Relaxed structures: CuAlSTe

In CuAlSTe, a fraction x of the S atoms was replaced by Se. Every composition used one cell of 8 atoms with 2 of these sites, and the atoms and the lattice relaxed.

CuAlSTe (I212121), relaxed in LDA (GPAW):
{"group": "I2_12_12_1", "cell": {"a": 5.554, "b": 5.598, "c": 11.083}, "sites": [["Al", "4c", 0, 0.25, 0.6397], ["Cu", "4c", 0, 0.25, 0.1487], ["S", "4a", 0.245, 0.5, 0.75], ["Te", "4b", 0.25, 0.0175, 0]]}

CuAlSTe (I212121), relaxed in vdW-DF2 (VASP):
{"group": "I2_12_12_1", "cell": {"a": 5.863, "b": 5.955, "c": 11.516}, "sites": [["Al", "4c", 0, 0.25, 0.1101], ["Cu", "4c", 0, 0.25, 0.6055], ["S", "4b", 0.25, 0.4749, 0], ["Te", "4a", 0.2445, 0, 0.75]]}

Cu2Al2SeSTe2 (C2), relaxed in LDA (GPAW):
{"group": "C2", "cell": {"a": 12.537, "b": 5.637, "c": 5.671, "beta": 116.57}, "sites": [["Al", "4c", 0.113, 0.74, 0.8694], ["Cu", "4c", 0.108, 0.2623, 0.3428], ["S", "2a", 0, 0.5024, 0], ["Se", "2b", 0, 0.0001, 0.5], ["Te", "4c", 0.2498, 0.9965, 0.2658]]}

Cu2Al2SeSTe2 (C2), relaxed in vdW-DF2 (VASP):
{"group": "C2", "cell": {"a": 13.064, "b": 6.025, "c": 5.964, "beta": 116.69}, "sites": [["Al", "4c", 0.1127, 0.7392, 0.3683], ["Cu", "4c", 0.1122, 0.2664, 0.8388], ["S", "2b", 0, 0.5193, 0.5], ["Se", "2a", 0, 0.982, 0], ["Te", "4c", 0.25, 0.9937, 0.7542]]}

CuAlSeTe (I212121), relaxed in LDA (GPAW):
{"group": "I2_12_12_1", "cell": {"a": 5.717, "b": 5.741, "c": 11.364}, "sites": [["Al", "4c", 0, 0.25, 0.6342], ["Cu", "4c", 0, 0.25, 0.136], ["Se", "4a", 0.2474, 0.5, 0.25], ["Te", "4b", 0.25, 0.0144, 0]]}

CuAlSeTe (I212121), relaxed in vdW-DF2 (VASP):
{"group": "I2_12_12_1", "cell": {"a": 6.049, "b": 6.087, "c": 11.874}, "sites": [["Al", "4c", 0, 0.25, 0.1158], ["Cu", "4c", 0, 0.25, 0.6168], ["Se", "4b", 0.25, 0.4879, 0], ["Te", "4a", 0.2469, 0, 0.75]]}
